Relaxed structures: Sc3AlN4

A uniaxial stress strained Sc3AlN4 along [110]. Positive strain is tensile. The atoms and the rest of the lattice relaxed, so that the only stress is the imposed one.

Sc3AlN4 (P-43m), relaxed in r2SCAN (VASP):
{"group": "P-43m", "cell": {"a": 4.756}, "sites": [["Al", "1b", 0.5, 0.5, 0.5], ["N", "4e", 0.2642, 0.2642, 0.2642], ["Sc", "3d", 0, 0, 0.5]]}

Sc3AlN4 (P-43m), -1.5% uniaxial strain along [110], relaxed in r2SCAN (VASP):
{"group": "Cmm2", "cell": {"a": 6.626, "b": 6.722, "c": 4.807}, "sites": [["Al", "2b", 0, 0.5, 0.9999], ["N", "4d", 0.2363, 0.5, 0.2371], ["N", "4e", 0, 0.2652, 0.765], ["Sc", "2a", 0, 0, 0.998], ["Sc", "4c", 0.25, 0.25, 0.4989]]}

Sc3AlN4 (P-43m), -1.5% uniaxial strain along [110], relaxed in PBEsol (VASP):
{"group": "Cmm2", "cell": {"a": 6.593, "b": 6.689, "c": 4.785}, "sites": [["Al", "2b", 0, 0.5, 0.9998], ["N", "4d", 0.2375, 0.5, 0.2384], ["N", "4e", 0, 0.2639, 0.7638], ["Sc", "2a", 0, 0, 0.998], ["Sc", "4c", 0.25, 0.25, 0.4989]]}

Sc3AlN4 (P-43m), -0.75% uniaxial strain along [110], relaxed in r2SCAN (VASP):
{"group": "Cmm2", "cell": {"a": 6.676, "b": 6.724, "c": 4.782}, "sites": [["Al", "2b", 0, 0.5, 0], ["N", "4d", 0.236, 0.5, 0.2364], ["N", "4e", 0, 0.2647, 0.7646], ["Sc", "2a", 0, 0, 0.999], ["Sc", "4c", 0.25, 0.25, 0.4995]]}

Sc3AlN4 (P-43m), -0.75% uniaxial strain along [110], relaxed in PBEsol (VASP):
{"group": "Cmm2", "cell": {"a": 6.643, "b": 6.691, "c": 4.76}, "sites": [["Al", "2b", 0, 0.5, 0.9999], ["N", "4d", 0.2373, 0.5, 0.2377], ["N", "4e", 0, 0.2634, 0.7634], ["Sc", "2a", 0, 0, 0.999], ["Sc", "4c", 0.25, 0.25, 0.4994]]}

Sc3AlN4 (P-43m), +0.75% uniaxial strain along [110], relaxed in r2SCAN (VASP):
{"group": "Cmm2", "cell": {"a": 6.73, "b": 6.777, "c": 4.729}, "sites": [["Al", "2b", 0, 0.5, 0], ["N", "4d", 0.2362, 0.5, 0.2362], ["N", "4e", 0, 0.2645, 0.7649], ["Sc", "2a", 0, 0, 0.999], ["Sc", "4c", 0.25, 0.25, 0.4994]]}

Sc3AlN4 (P-43m), +0.75% uniaxial strain along [110], relaxed in PBEsol (VASP):
{"group": "Cmm2", "cell": {"a": 6.696, "b": 6.744, "c": 4.705}, "sites": [["Al", "2b", 0, 0.5, 0.9999], ["N", "4d", 0.2375, 0.5, 0.2375], ["N", "4e", 0, 0.2632, 0.7637], ["Sc", "2a", 0, 0, 0.9989], ["Sc", "4c", 0.25, 0.25, 0.4994]]}

Sc3AlN4 (P-43m), +1.5% uniaxial strain along [110], relaxed in r2SCAN (VASP):
{"group": "Cmm2", "cell": {"a": 6.733, "b": 6.828, "c": 4.701}, "sites": [["Al", "2b", 0, 0.5, 0.9999], ["N", "4d", 0.2367, 0.5, 0.2366], ["N", "4e", 0, 0.2648, 0.7657], ["Sc", "2a", 0, 0, 0.9979], ["Sc", "4c", 0.25, 0.25, 0.4989]]}

Sc3AlN4 (P-43m), +1.5% uniaxial strain along [110], relaxed in PBEsol (VASP):
{"group": "Cmm2", "cell": {"a": 6.701, "b": 6.794, "c": 4.675}, "sites": [["Al", "2b", 0, 0.5, 0.9999], ["N", "4d", 0.2379, 0.5, 0.2379], ["N", "4e", 0, 0.2635, 0.7644], ["Sc", "2a", 0, 0, 0.9979], ["Sc", "4c", 0.25, 0.25, 0.4988]]}

Sc3AlN4 (P-43m), +1.5% uniaxial strain along [110], other dimensions held, relaxed in r2SCAN (VASP):
{"group": "Cmm2", "cell": {"a": 6.727, "b": 6.828, "c": 4.756}, "sites": [["Al", "2b", 0, 0.5, 0], ["N", "4d", 0.2367, 0.5, 0.2369], ["N", "4e", 0, 0.2648, 0.7653], ["Sc", "2a", 0, 0, 0.9979], ["Sc", "4c", 0.25, 0.25, 0.4989]]}

Sc3AlN4 (P-43m), +1.5% uniaxial strain along [110], other dimensions held, relaxed in PBEsol (VASP):
{"group": "Cmm2", "cell": {"a": 6.694, "b": 6.794, "c": 4.733}, "sites": [["Al", "2b", 0, 0.5, 0.9999], ["N", "4d", 0.238, 0.5, 0.2382], ["N", "4e", 0, 0.2635, 0.7641], ["Sc", "2a", 0, 0, 0.9979], ["Sc", "4c", 0.25, 0.25, 0.4988]]}
